Relaxed structures: AgTaO3

In AgTaO3, a fraction x of the Ta atoms was replaced by Nb. Every composition used one cell of 20 atoms with 4 of these sites, and the atoms and the lattice relaxed.

AgTaO3 (Pm-3m), relaxed in r2SCAN+rVV10:
{"group": "Pm-3m", "cell": {"a": 3.948}, "sites": [["Ag", "1b", 0.5, 0.5, 0.5], ["O", "3d", 0, 0, 0.5], ["Ta", "1a", 0, 0, 0]]}

Ag4Ta3NbO12 (Im-3m), unstable to distortion according to a learned potential, relaxed in PBEsol:
{"group": "Im-3m", "cell": {"a": 7.902}, "sites": [["Ag", "8c", 0.25, 0.25, 0.25], ["Nb", "2a", 0, 0, 0], ["O", "12d", 0, 0.25, 0.5], ["O", "12e", 0, 0, 0.2499], ["Ta", "6b", 0, 0, 0.5]]}

Ag4Ta3NbO12 (Im-3m), unstable to distortion according to a learned potential, relaxed in r2SCAN:
{"group": "Im-3m", "cell": {"a": 7.917}, "sites": [["Ag", "8c", 0.25, 0.25, 0.25], ["Nb", "2a", 0, 0, 0], ["O", "12d", 0, 0.25, 0.5], ["O", "12e", 0, 0, 0.2501], ["Ta", "6b", 0, 0, 0.5]]}

Ag4Ta3NbO12 (Im-3m), unstable to distortion according to a learned potential, relaxed in r2SCAN+rVV10:
{"group": "Im-3m", "cell": {"a": 7.897}, "sites": [["Ag", "8c", 0.25, 0.25, 0.25], ["Nb", "2a", 0, 0, 0], ["O", "12d", 0, 0.25, 0.5], ["O", "12e", 0, 0, 0.2501], ["Ta", "6b", 0, 0, 0.5]]}

Ag2TaNbO6 (P4/mmm), relaxed in HSE06:
{"group": "P4/mmm", "cell": {"a": 5.592, "c": 3.954}, "sites": [["Ag", "2e", 0, 0.5, 0.5], ["Nb", "1a", 0, 0, 0], ["O", "1b", 0, 0, 0.5], ["O", "1d", 0.5, 0.5, 0.5], ["O", "4j", 0.2497, 0.2497, 0], ["Ta", "1c", 0.5, 0.5, 0]]}

Ag2TaNbO6 (P4/mmm), relaxed in PBEsol:
{"group": "P4/mmm", "cell": {"a": 5.587, "c": 3.95}, "sites": [["Ag", "2e", 0, 0.5, 0.5], ["Nb", "1a", 0, 0, 0], ["O", "1b", 0, 0, 0.5], ["O", "1d", 0.5, 0.5, 0.5], ["O", "4j", 0.2499, 0.2499, 0], ["Ta", "1c", 0.5, 0.5, 0]]}

Ag2TaNbO6 (P4/mmm), relaxed in r2SCAN:
{"group": "P4/mmm", "cell": {"a": 5.6, "c": 3.959}, "sites": [["Ag", "2e", 0, 0.5, 0.5], ["Nb", "1a", 0, 0, 0], ["O", "1b", 0, 0, 0.5], ["O", "1d", 0.5, 0.5, 0.5], ["O", "4j", 0.2501, 0.2501, 0], ["Ta", "1c", 0.5, 0.5, 0]]}

Ag2TaNbO6 (P4/mmm), relaxed in r2SCAN+rVV10:
{"group": "P4/mmm", "cell": {"a": 5.586, "c": 3.949}, "sites": [["Ag", "2e", 0, 0.5, 0.5], ["Nb", "1a", 0, 0, 0], ["O", "1b", 0, 0, 0.5], ["O", "1d", 0.5, 0.5, 0.5], ["O", "4j", 0.2501, 0.2501, 0], ["Ta", "1c", 0.5, 0.5, 0]]}

Ag4TaNb3O12 (Im-3m), unstable to distortion according to a learned potential, relaxed in PBEsol:
{"group": "Im-3m", "cell": {"a": 7.9}, "sites": [["Ag", "8c", 0.25, 0.25, 0.25], ["Nb", "6b", 0, 0, 0.5], ["O", "12d", 0, 0.25, 0.5], ["O", "12e", 0, 0, 0.2501], ["Ta", "2a", 0, 0, 0]]}

Ag4TaNb3O12 (Im-3m), unstable to distortion according to a learned potential, relaxed in r2SCAN:
{"group": "Im-3m", "cell": {"a": 7.921}, "sites": [["Ag", "8c", 0.25, 0.25, 0.25], ["Nb", "6b", 0, 0, 0.5], ["O", "12d", 0, 0.25, 0.5], ["O", "12e", 0, 0, 0.2499], ["Ta", "2a", 0, 0, 0]]}

Ag4TaNb3O12 (Im-3m), unstable to distortion according to a learned potential, relaxed in r2SCAN+rVV10:
{"group": "Im-3m", "cell": {"a": 7.901}, "sites": [["Ag", "8c", 0.25, 0.25, 0.25], ["Nb", "6b", 0, 0, 0.5], ["O", "12d", 0, 0.25, 0.5], ["O", "12e", 0, 0, 0.2499], ["Ta", "2a", 0, 0, 0]]}

AgNbO3 (Pm-3m), relaxed in HSE06:
{"group": "Pm-3m", "cell": {"a": 3.95}, "sites": [["Ag", "1b", 0.5, 0.5, 0.5], ["Nb", "1a", 0, 0, 0], ["O", "3d", 0, 0, 0.5]]}

AgNbO3 (Pm-3m), relaxed in r2SCAN+rVV10:
{"group": "Pm-3m", "cell": {"a": 3.951}, "sites": [["Ag", "1b", 0.5, 0.5, 0.5], ["Nb", "1a", 0, 0, 0], ["O", "3d", 0, 0, 0.5]]}
